Orthorhombic MgCd2Y3Au2Ag from first principles

MgCd2Y3Au2Ag was modelled from Mg3Y3Au2Ag (P-62m) by replacing 66.7% of the Mg by Cd in an ordered pattern.

Method
Our DFT code relaxed the cell in r2SCAN, with our DFT code's soft PAW datasets, plane waves to 500 eV, Gaussian smearing of 0.1 eV. A copy was also relaxed with the hybrid HSEsol+SOC (our DFT code), PBEsol (our DFT code) and the machine-learned potential MACE-MPA-0.

Computing times, on virtual CPUs of a shared AMD EPYC server
Method | k-points | One run
r2SCAN (our DFT code) | 5×5×8 | 2.5 min on 1 CPU
PBEsol (our DFT code) | 5×5×8 | 92 s on 1 CPU
SCAN (VASP) | 5×5×8 | not given
rMS-RPBEl (VASP) | 5×5×8 | not given
HSEsol+SOC (our DFT code) | 5×5×8 | 7.2 min on 16 CPUs
MACE-MPA-0 | n/a | under 1 s on 1 CPU
One run is the wall time to compute the 9-atom cell from scratch, at fixed geometry with those k-points, plus any analysis of its bands, orbitals and charges, which differs between methods.

r2SCAN: This metal's shear constants change too much with the k-mesh or smearing to give. HSEsol+SOC tends to make a metal's bands too wide and its moments too large, so a GGA is often nearer to measurement. HSEsol is HSE06's screened hybrid on PBEsol in place of PBE. The density of states is a broadened average over interpolated bands, and can be 20% or more from the value at the Fermi level itself.

Structure
Orthorhombic, Amm2 (No. 38), with a = 3.976 Å, b = 13.392 Å, c = 7.655 Å
Cd 4e (1/2, 0.3729, 0.377)
Mg 2b (1/2, 0, 0.250)
Y 4d (0, 0.2116, 0.203), 2a (0, 0, 0.596)
Ag 2a (0, 0, 0.008)
Au 4e (1/2, 0.1620, 0.493)

Properties
Property | Method and value
Formation energy (eV/atom) | r2SCAN gives −0.646, PBEsol gives −0.614, MACE-MPA-0 gives −0.593
Volume per atom (Å³) | r2SCAN gives 22.65, HSEsol+SOC gives 22.04, PBEsol gives 21.99, MACE-MPA-0 gives 23.29
Bulk modulus (GPa) | r2SCAN gives 80, PBEsol gives 82, MACE-MPA-0 gives 68
Density of states within 0.4 eV of E_F (states/eV per atom) | r2SCAN gives 0.65, HSEsol+SOC gives 0.54, PBEsol gives 0.68

It has no band gap in r2SCAN. It has none in HSEsol+SOC either.

Stability
At 0 K, PBEsol finds no imaginary vibration at the zone centre. Its r2SCAN energy of mixing from Mg3Y3Au2Ag and Cd3Y3Au2Ag in the P-62m structure is −9 meV/atom.